Relaxed structures: BaScAuTe3

Films of BaScAuTe3 were cut with (001), (010) or (110) faces. Each has the bulk's composition, and bare surfaces. Indices refer to the conventional cell of the ordered crystal (P21/m). The in-plane lattice was held at the bulk's, and all atoms relaxed.

The (001) surface of BaScAuTe3 (P21/m), 9.6 Å film, relaxed in HSE06:
12
Lattice="8.8281 0 0 0 4.3804 0 0 0 20.1796" pbc="T T F"
Te 7.252 1.095 6.417
Te 3.429 1.095 6.537
Sc 5.304 3.285 7.06
Ba 0.936 3.285 7.618
Au 6.908 1.095 9.144
Te 5.177 3.285 9.848
Te 0.739 1.095 10.331
Au 7.837 3.285 11.036
Ba 4.981 1.095 12.561
Sc 0.612 1.095 13.119
Te 2.488 3.285 13.643
Te 7.493 3.285 13.763

The (001) surface of BaScAuTe3 (P21/m), 9.6 Å film, relaxed in PBEsol:
12
Lattice="8.5302 0 0 0 4.3155 0 0 0 20.1796" pbc="T T F"
Te 7.127 1.079 6.446
Te 3.343 1.079 6.508
Sc 5.194 3.237 7.05
Ba 0.978 3.237 7.701
Au 6.683 1.079 9.145
Te 4.935 3.237 9.806
Te 0.782 1.079 10.374
Au 7.564 3.237 11.034
Ba 4.739 1.079 12.478
Sc 0.523 1.079 13.129
Te 2.374 3.237 13.671
Te 7.12 3.237 13.733

The (001) surface of BaScAuTe3 (P21/m), 9.6 Å film, relaxed in r2SCAN:
12
Lattice="8.8683 0 0 0 4.3896 0 0 0 20.1796" pbc="T T F"
Te 7.283 1.097 6.419
Te 3.438 1.097 6.539
Sc 5.322 3.292 7.056
Ba 0.933 3.292 7.613
Au 6.962 1.097 9.15
Te 5.194 3.292 9.845
Te 0.75 1.097 10.335
Au 7.85 3.292 11.029
Ba 5.011 1.097 12.567
Sc 0.622 1.097 13.123
Te 2.506 3.292 13.641
Te 7.529 3.292 13.76

The (010) surface of BaScAuTe3 (P21/m), 13.0 Å film, relaxed in HSE06:
36
Lattice="10.0549 -0.0037 0 -2.4029 8.4948 0 0 0 23.7991" pbc="T T F"
Te 1.766 7.275 5.745
Te 7.485 4.774 6.22
Te 8.513 0.848 6.313
Ba 1.98 1.421 6.544
Au 5.903 0.728 6.846
Sc -0.221 5.811 7.134
Sc 7.708 2.726 8.321
Ba 5.504 6.628 8.267
Au 1.811 7.637 8.544
Te 4.718 2.44 8.595
Te 0.485 3.691 8.743
Te -1.042 7.687 9.014
Te 8.396 0.887 10.619
Au 5.611 0.746 10.734
Te 7.275 4.684 10.694
Te 2.789 6.31 10.697
Ba 2.168 1.777 11.034
Sc -0.058 5.761 11.062
Sc 7.71 2.73 12.737
Ba 5.484 6.714 12.765
Te 4.863 2.181 13.102
Te 0.377 3.807 13.105
Au 2.041 7.746 13.065
Te -0.744 7.604 13.18
Te 8.694 0.804 14.785
Te 7.167 4.8 15.056
Te 2.934 6.051 15.205
Au 5.841 0.855 15.255
Ba 2.148 1.863 15.532
Sc -0.056 5.765 15.478
Sc 7.873 2.68 16.665
Au 1.749 7.763 16.953
Ba 5.672 7.07 17.255
Te -0.861 7.643 17.486
Te 0.167 3.717 17.579
Te 5.886 1.216 18.054

The (010) surface of BaScAuTe3 (P21/m), 13.0 Å film, relaxed in PBEsol:
36
Lattice="10.0405 -0.0007 0 -2.3966 8.1866 0 0 0 23.7991" pbc="T T F"
Te 1.786 7.007 5.826
Te 7.518 4.623 6.27
Te 8.504 0.766 6.371
Ba 1.996 1.45 6.584
Au 5.913 0.643 6.941
Sc -0.21 5.649 7.239
Ba 5.425 6.289 8.286
Sc 7.688 2.607 8.373
Te 4.72 2.417 8.636
Au 1.674 7.602 8.707
Te 0.457 3.532 8.823
Te -1.083 7.518 9.082
Te 8.398 0.75 10.6
Te 2.776 6.01 10.644
Te 7.302 4.542 10.692
Au 5.678 0.786 10.859
Ba 2.272 1.828 11.061
Sc -0.03 5.614 11.092
Sc 7.673 2.572 12.707
Ba 5.372 6.358 12.738
Au 1.966 7.4 12.94
Te 0.342 3.644 13.107
Te 4.868 2.176 13.155
Te -0.754 7.435 13.199
Te 8.727 0.668 14.717
Te 7.187 4.654 14.976
Au 5.969 0.584 15.092
Te 2.924 5.769 15.163
Sc -0.044 5.579 15.426
Ba 2.219 1.897 15.513
Sc 7.854 2.537 16.56
Au 1.73 7.543 16.858
Ba 5.648 6.735 17.215
Te -0.86 7.42 17.428
Te 0.126 3.563 17.53
Te 5.858 1.179 17.973

The (010) surface of BaScAuTe3 (P21/m), 13.0 Å film, relaxed in r2SCAN:
36
Lattice="10.0557 0.009 0 -2.3923 8.5401 0 0 0 23.7991" pbc="T T F"
Te 1.842 7.31 5.722
Te 7.527 4.815 6.184
Te 8.523 0.854 6.264
Ba 2.006 1.414 6.534
Au 5.932 0.805 6.898
Sc -0.164 5.823 7.107
Sc 7.731 2.758 8.28
Ba 5.545 6.678 8.251
Au 2.011 7.482 8.455
Te 4.716 2.482 8.613
Te 0.507 3.693 8.721
Te -0.994 7.692 8.978
Te 8.375 0.915 10.608
Au 5.536 0.674 10.667
Te 7.262 4.714 10.693
Te 2.794 6.324 10.74
Ba 2.132 1.742 11.029
Sc -0.082 5.778 11.068
Sc 7.745 2.771 12.731
Ba 5.532 6.807 12.77
Te 4.87 2.225 13.059
Te 0.401 3.835 13.106
Au 2.127 7.875 13.132
Te -0.712 7.634 13.191
Te 8.657 0.857 14.821
Te 7.156 4.856 15.078
Te 2.947 6.067 15.186
Au 5.652 1.067 15.344
Ba 2.118 1.871 15.548
Sc -0.067 5.791 15.519
Sc 7.827 2.726 16.692
Au 1.731 7.744 16.901
Ba 5.657 7.135 17.265
Te -0.86 7.695 17.535
Te 0.136 3.734 17.615
Te 5.821 1.239 18.077

The (110) surface of BaScAuTe3 (P21/m), 11.5 Å film, relaxed in HSE06:
36
Lattice="10.0549 -0.0032 0 -2.4028 9.5574 0 0 0 24.2083" pbc="T T F"
Te 8.477 1.798 6.638
Ba 2.017 2.147 6.71
Te 1.903 8.979 7
Au 5.843 1.724 7.223
Te 0.439 5.2 7.505
Te 4.809 4.083 8.046
Sc 7.815 4.118 8.108
Sc -0.007 7.725 8.815
Te 7.317 6.878 8.964
Au 4.305 0.619 9.459
Ba 7.851 0.095 9.598
Te 1.42 0.841 9.745
Ba 2.156 4.196 10.375
Au 5.675 3.074 10.459
Te 8.485 3.405 10.765
Te 0.514 6.994 11.506
Sc 7.729 6.066 11.761
Te 5.189 0.754 12.017
Te 4.864 5.483 12.191
Sc 2.323 0.171 12.447
Te 7.136 8.8 12.703
Te 1.568 2.832 13.443
Au 4.378 3.163 13.75
Ba 7.896 2.041 13.833
Te 8.633 5.396 14.463
Ba 2.202 6.142 14.611
Au 5.747 5.618 14.749
Te 0.332 8.916 15.244
Sc 7.657 8.069 15.393
Sc 2.238 2.119 16.1
Te 5.244 2.154 16.163
Te 9.614 1.037 16.703
Au 4.21 4.513 16.985
Te 5.746 6.816 17.208
Ba 8.036 4.09 17.498
Te 1.575 4.439 17.57

The (110) surface of BaScAuTe3 (P21/m), 11.5 Å film, relaxed in PBEsol:
36
Lattice="10.0405 -0.0006 0 -2.3966 9.2544 0 0 0 24.2083" pbc="T T F"
Te 8.49 1.602 6.77
Ba 2.115 2.026 6.774
Te 2.052 8.593 7.212
Au 5.869 1.674 7.382
Te 0.464 4.974 7.565
Te 4.811 4.026 8.071
Sc 7.816 3.929 8.167
Sc 0.042 7.461 8.925
Te 7.359 6.67 9.002
Au 4.162 0.828 9.554
Ba 5.249 9.211 9.662
Te 1.387 0.837 9.771
Ba 2.214 4.084 10.372
Au 5.735 3.089 10.511
Te 8.51 3.182 10.788
Te 0.514 6.739 11.582
Sc 7.701 5.813 11.759
Te 5.177 0.707 12.078
Te 4.863 5.336 12.13
Sc 2.339 0.23 12.449
Te 7.129 8.558 12.626
Te 1.53 2.86 13.42
Au 4.305 2.953 13.698
Ba 7.826 1.958 13.836
Te 8.654 5.205 14.438
Ba 2.394 6.086 14.547
Au 5.878 5.214 14.654
Te 0.285 8.627 15.206
Sc 7.602 7.836 15.283
Sc 2.224 2.113 16.042
Te 5.229 2.016 16.137
Te 9.577 1.068 16.643
Au 4.171 4.368 16.826
Te 5.591 6.703 16.996
Ba 7.926 4.016 17.434
Te 1.55 4.44 17.438

The (110) surface of BaScAuTe3 (P21/m), 11.5 Å film, relaxed in r2SCAN:
36
Lattice="10.0557 0.008 0 -2.3923 9.6016 0 0 0 24.2083" pbc="T T F"
Te 8.48 1.814 6.6
Ba 2.025 2.146 6.681
Te 1.948 9 6.971
Au 5.848 1.729 7.221
Te 0.474 5.215 7.493
Te 4.82 4.118 7.991
Sc 7.837 4.143 8.09
Sc 0.024 7.75 8.807
Te 7.338 6.913 8.959
Au 4.334 0.548 9.432
Ba 7.848 0.095 9.574
Te 1.428 0.838 9.725
Au 5.683 2.996 10.33
Ba 2.184 4.193 10.374
Te 8.48 3.435 10.754
Te 0.547 7.021 11.502
Sc 7.754 6.117 11.768
Te 5.175 0.793 12.002
Te 4.885 5.486 12.206
Sc 2.306 0.162 12.44
Te 7.121 8.86 12.706
Te 1.581 2.844 13.454
Ba 7.876 2.086 13.835
Au 4.378 3.283 13.879
Te 8.632 5.441 14.483
Ba 2.212 6.184 14.634
Au 5.727 5.731 14.776
Te 0.33 8.967 15.25
Sc 7.644 8.131 15.401
Sc 2.224 2.136 16.118
Te 5.24 2.161 16.218
Te 9.587 1.064 16.716
Au 4.213 4.55 16.987
Te 5.72 6.88 17.238
Ba 8.036 4.133 17.527
Te 1.581 4.465 17.608
